Relaxed structures: GdInO3

In GdInO3, one In atom in 6 was replaced by Mn, Zr or Ag. All runs used one cell of 30 atoms, in which the atoms and the lattice relaxed.

Mn substituting for In in GdInO3 (P63cm), 1 in 6, spin-polarized, relaxed in PBEsol:
30
Lattice="6.3085 0 0.0204 -3.1542 5.4641 -0.0102 0.0394 0 12.1388" pbc="T T T"
Gd 6.299 0 0.033
Gd 3.128 1.807 0.493
Gd -0.026 3.658 0.483
O 5.325 1.681 1.22
O 2.171 3.783 1.21
O 1.897 0 1.37
O 3.115 1.745 2.989
O -0.04 3.719 2.979
Mn 2.109 0 3.259
In 5.261 1.82 3.288
In 2.107 3.644 3.278
O 0.103 0 3.59
O 2.324 0 5.139
O -1.094 1.963 5.319
O 2.06 3.501 5.329
Gd 0.058 0 5.99
Gd 0.039 3.647 6.448
Gd 3.193 1.817 6.458
O 4.395 0 7.247
O 1.011 1.667 7.241
O -2.143 3.798 7.231
O 3.19 1.826 9.009
O 0.035 3.638 8.999
In 4.231 0 9.35
In 1.086 1.821 9.344
In -2.068 3.643 9.334
O 6.332 0 9.732
O 4.042 0 11.433
O 1.173 1.957 11.427
O -1.981 3.507 11.417

Mn substituting for In in GdInO3 (P63cm), 1 in 6, spin-polarized, relaxed in r2SCAN:
30
Lattice="6.3348 0 0.0171 -3.1674 5.4871 -0.0086 0.0331 0 12.1971" pbc="T T T"
Gd 6.326 0 0.025
Gd 3.145 1.816 0.487
Gd -0.022 3.671 0.479
O 5.35 1.688 1.231
O 2.182 3.799 1.223
O 1.912 0 1.378
O 3.132 1.762 3.013
O -0.035 3.725 3.004
Mn 2.118 0 3.274
In 5.282 1.827 3.299
In 2.115 3.66 3.29
O 0.089 0 3.6
O 2.324 0 5.162
O -1.106 1.971 5.334
O 2.062 3.516 5.342
Gd 0.049 0 6.021
Gd 3.2 1.826 6.487
Gd 0.033 3.661 6.478
O 4.405 0 7.291
O 1.01 1.674 7.286
O -2.157 3.813 7.278
O 3.198 1.834 9.073
O 0.03 3.653 9.065
In 4.243 0 9.39
In 1.085 1.828 9.386
In -2.082 3.659 9.378
O 6.353 0 9.757
O 4.056 0 11.472
O 1.173 1.963 11.467
O -1.994 3.524 11.459

Zr substituting for In in GdInO3 (P63cm), 1 in 6, spin-polarized, relaxed in PBEsol:
30
Lattice="6.3466 0 0.0189 -3.1733 5.4916 -0.0095 0.0369 0 12.3391" pbc="T T T"
Gd 3.16 1.834 0.412
Gd -0.013 3.658 0.403
O 2.186 3.796 1.241
O 1.918 0 1.261
O 5.359 1.696 1.25
O 3.126 1.741 3.035
O -0.047 3.75 3.026
Zr 2.132 0 3.321
In 5.294 1.828 3.342
In 2.12 3.664 3.333
O 0.126 0 3.663
O 2.343 0 5.351
O -1.113 1.973 5.397
O 2.061 3.519 5.407
Gd 0.028 0 6.165
Gd 3.213 1.839 6.628
Gd 0.039 3.652 6.619
O -2.164 3.808 7.346
O 4.429 0 7.366
O 1.009 1.683 7.355
O 3.203 1.833 9.163
O 0.03 3.659 9.154
In 4.258 0 9.503
In 1.087 1.829 9.495
In -2.086 3.663 9.485
O 6.371 0 9.89
O 4.086 0 11.622
O 1.166 1.978 11.613
O 4.339 3.513 11.622
Gd 6.361 0 12.327

Zr substituting for In in GdInO3 (P63cm), 1 in 6, spin-polarized, relaxed in r2SCAN:
30
Lattice="6.3721 0 0.0158 -3.1861 5.5142 -0.0079 0.0308 0 12.4001" pbc="T T T"
Gd 3.177 1.843 0.404
Gd -0.009 3.671 0.396
O 1.932 0 1.27
O 5.382 1.706 1.259
O 2.196 3.809 1.251
O 3.139 1.75 3.065
O -0.047 3.764 3.057
Zr 2.139 0 3.337
In 2.128 3.678 3.346
In 5.314 1.836 3.354
O 0.121 0 3.67
O 2.343 0 5.374
O -1.122 1.979 5.416
O 2.064 3.535 5.424
Gd 0.019 0 6.198
Gd 3.22 1.848 6.66
Gd 0.034 3.666 6.652
O 4.438 0 7.413
O 1.009 1.691 7.403
O -2.177 3.824 7.396
O 3.211 1.841 9.228
O 0.025 3.673 9.22
In 4.27 0 9.545
In 1.087 1.835 9.538
In -2.099 3.679 9.531
O 6.392 0 9.918
O 4.1 0 11.663
O 1.166 1.983 11.655
O 4.353 3.531 11.663
Gd 6.382 0 12.38

Ag substituting for In in GdInO3 (P63cm), 1 in 6, spin-polarized, relaxed in PBEsol:
30
Lattice="6.354 0 0.0017 -3.177 5.5054 -0.0009 0.0032 0 12.1673" pbc="T T T"
Gd 3.186 1.846 0.459
Gd 0.009 3.66 0.458
O 5.383 1.68 1.177
O 2.206 3.825 1.176
O 1.937 0 1.285
O 3.209 1.887 2.918
O 0.032 3.618 2.917
Ag 2.106 0 3.268
In -1.058 1.836 3.279
In 2.119 3.669 3.28
O 6.291 0 3.673
O 2.296 0 5.252
O -1.144 1.993 5.358
O 2.033 3.513 5.359
Gd 6.349 0 6.047
Gd 3.186 1.85 6.488
Gd 0.009 3.656 6.487
O 4.379 0 7.261
O 0.986 1.676 7.27
O -2.191 3.829 7.269
O 3.186 1.845 9.029
O 0.009 3.66 9.028
In 4.226 0 9.36
In 1.068 1.831 9.366
In -2.109 3.675 9.365
O 6.344 0 9.727
O 4.045 0 11.438
O 1.165 1.965 11.443
O -2.012 3.541 11.442
Gd 6.341 0 12.165

Ag substituting for In in GdInO3 (P63cm), 1 in 6, spin-polarized, relaxed in r2SCAN:
30
Lattice="6.3804 0 0.001 -3.1902 5.5292 -0.0005 0.0019 0 12.2207" pbc="T T T"
Gd 3.202 1.856 0.458
Gd 0.012 3.673 0.458
O 5.406 1.686 1.19
O 2.216 3.843 1.19
O 1.95 0 1.295
O 3.225 1.904 2.945
O 0.035 3.626 2.945
Ag 2.117 0 3.28
In -1.063 1.843 3.291
In 2.127 3.686 3.291
O 6.307 0 3.676
O 2.304 0 5.268
O -1.15 2.003 5.371
O 2.04 3.527 5.371
Gd 6.37 0 6.07
Gd 3.2 1.861 6.517
Gd 0.009 3.668 6.517
O 4.395 0 7.302
O 0.989 1.682 7.312
O -2.201 3.847 7.312
O 3.199 1.854 9.088
O 0.008 3.675 9.087
In 4.243 0 9.398
In 1.072 1.838 9.405
In -2.118 3.691 9.404
O 6.369 0 9.752
O 4.06 0 11.474
O 1.169 1.972 11.48
O -2.022 3.557 11.479
Gd 6.363 0 12.211
